Computed properties of MgBe3Ge4P8 (C2)

MgBe3Ge4P8 was built from MgGeP2 (I-42d) by replacing 75% of the Mg by Be in an ordered pattern.

How was it computed?
HSE06: hybrid DFT (VASP), gave the structure
r2SCAN: meta-GGA DFT (VASP), relaxed for itself

Computing times, on virtual CPUs of a shared Intel Xeon server
Method | k-points | One run
HSE06 (VASP) | 2×2×2 | 6.7 min on 4 CPUs
r2SCAN (VASP) | 4×4×3 | 3.8 min on 2 CPUs
mBJ (VASP) | 4×4×3 | 2.8 min on 1 CPU
G0W0@r2SCAN (VASP) | 2×2×2 | 28 min on 16 CPUs
evGW@r2SCAN (VASP) | 2×2×2 | 11 min on 16 CPUs
One run is the wall time to compute the 16-atom cell from scratch, at fixed geometry with those k-points, plus any analysis of its bands, orbitals and charges, which differs between methods. Semilocal runs correct the energies, forces and stresses of HSE06 (VASP) for a coarse k-mesh, and a single run's time leaves them out.

The formation energy's elemental references include orthorhombic P. Optical values are for the mean permittivity over polarisations, from direct transitions, broadened by 0.1 eV or more, and lack excitons, local fields and phonons. They have a k-mesh of their own (6×6×4), which can leave them a few per cent off. For HSE06 they come from its own bands, often on a coarser mesh. The onset of absorption is not the band gap. In tests on known crystals, it was typically 23% too low in PBEsol and 8% too low in r2SCAN, but 9% too high with the hybrid HSE06. The HSE06 k-mesh is coarse, which can put its gap about 0.1 eV off.

Where are the atoms?
data_MgBe3Ge4P8
_symmetry_space_group_name_H-M 'C2'
_symmetry_Int_Tables_number 5
_cell_length_a 7.472
_cell_length_b 10.571
_cell_length_c 7.484
_cell_angle_alpha 90
_cell_angle_beta 90.07
_cell_angle_gamma 90
loop_
_atom_site_label
_atom_site_fract_x
_atom_site_fract_y
_atom_site_fract_z
Be1 0 0.9997 0.5
Mg1 0 0.5013 0
Be2 0.2468 0.2503 0.2579
P1 0.2577 0.3787 0.4879
P2 0.2575 0.3611 0.0115
P3 0.4852 0.1362 0.2618
P4 0.0097 0.1235 0.2618
Ge1 0 0.502 0.5
Ge2 0 0.9973 0
Ge3 0.2511 0.25 0.7428

What does the calculation predict?
Band gap (eV): HSE06 gives 1.76, r2SCAN gives 1.27
Formation energy (eV/atom): HSE06 gives −0.309, r2SCAN gives −0.314
Volume per atom (Å³): HSE06 gives 18.47, r2SCAN gives 18.60
Onset of strong absorption (10 per μm), in eV: HSE06 gives 3.23, r2SCAN gives 2.67

In HSE06 the gap is indirect; the valence edge is mainly P p; the conduction edge is mainly Ge s and P p. evGW@r2SCAN tends to overestimate gaps. The self-consistent evGW@r2SCAN in the program VASP gives a band gap of 1.91 eV. LDA in the program GPAW disagrees on the band gap, giving 0.80 eV.

What is known of its stability?
Its HSE06 energy of mixing from MgGeP2 and BeGeP2 in the I-42d structure is +41 meV/atom.